Relaxed structures: ScS

In ScS, a fraction x of the S atoms was replaced by Se. Every composition used one cell of 8 atoms with 4 of these sites, and the atoms and the lattice relaxed.

Sc2SeS (P4/mmm), relaxed in PBEsol (Quantum ESPRESSO):
{"group": "P4/mmm", "cell": {"a": 3.73, "c": 5.274}, "sites": [["S", "1d", 0.5, 0.5, 0.5], ["Sc", "1b", 0, 0, 0.5], ["Sc", "1c", 0.5, 0.5, 0], ["Se", "1a", 0, 0, 0]]}

Sc2SeS (P4/mmm), relaxed in LDA (GPAW):
{"group": "P4/mmm", "cell": {"a": 3.692, "c": 5.221}, "sites": [["S", "1d", 0.5, 0.5, 0.5], ["Sc", "1b", 0, 0, 0.5], ["Sc", "1c", 0.5, 0.5, 0], ["Se", "1a", 0, 0, 0]]}

Sc4Se3S (Pm-3m), relaxed in PBEsol (Quantum ESPRESSO):
{"group": "Pm-3m", "cell": {"a": 5.335}, "sites": [["S", "1a", 0, 0, 0], ["Sc", "1b", 0.5, 0.5, 0.5], ["Sc", "3d", 0, 0, 0.5], ["Se", "3c", 0, 0.5, 0.5]]}
